Computed properties of ZnCuIr4Sn4 (C2/m)

ZnCuIr4Sn4 was modelled from ZnIr2Sn2 (P-3m1) by replacing 50% of the Zn by Cu in an ordered pattern.

How was it computed?
r2SCAN: meta-GGA DFT, gave the structure
HSE06: hybrid DFT, relaxed for itself
PBEsol: plane-wave DFT, relaxed for itself
SevenNet-l3i5: machine-learned potential, relaxed for itself

Computing times, on virtual CPUs of a shared AMD EPYC server
Method | k-points | One run
r2SCAN | 9×9×9 | 3.9 min on 2 CPUs
PBEsol | 9×9×9 | 2.1 min on 2 CPUs
r2SCAN+SOC | 9×9×9 | 3.5 min on 8 CPUs
HSE06 | 9×9×9 | 2.1 min on 16 CPUs
SevenNet-l3i5 | n/a | under 1 s on 1 CPU
One run is the wall time to compute the 10-atom cell from scratch, at fixed geometry with those k-points, plus any analysis of its bands, orbitals and charges, which differs between methods.

HSE06 tends to make a metal's bands too wide and its moments too large, so a GGA is often nearer to measurement. The density of states is a broadened average over interpolated bands, and can be 20% or more from the value at the Fermi level itself.

Where are the atoms?
Monoclinic, C2/m (No. 12), with a = 13.291 Å, b = 4.344 Å, c = 7.527 Å, β = 124.5°
Cu 2a (0, 0, 0)
Zn 2d (0, 1/2, 1/2)
Sn 4i (0.8315, 0, 0.162), 4i (0.3313, 0, 0.668)
Ir 4i (0.4180, 0, 0.085), 4i (0.0846, 0, 0.419)

What does the calculation predict?
Formation energy (eV/atom): r2SCAN gives −0.168, HSE06 gives −0.246, PBEsol gives −0.144, SevenNet-l3i5 gives −0.194
Volume per atom (Å³): r2SCAN gives 17.91, HSE06 gives 17.84, PBEsol gives 17.70, SevenNet-l3i5 gives 18.59
Bulk modulus (GPa): PBEsol gives 164, SevenNet-l3i5 gives 135
Density of states within 0.4 eV of E_F (states/eV per atom): r2SCAN gives 0.42, HSE06 gives 0.35, PBEsol gives 0.46
Shear modulus (GPa): PBEsol gives 54, SevenNet-l3i5 gives 30
Debye temperature from elasticity (K): PBEsol gives 263, SevenNet-l3i5 gives 199

It has no band gap in r2SCAN. It has none in HSE06 either.

What is known of its stability?
At 0 K, r2SCAN finds no imaginary vibration at the zone centre.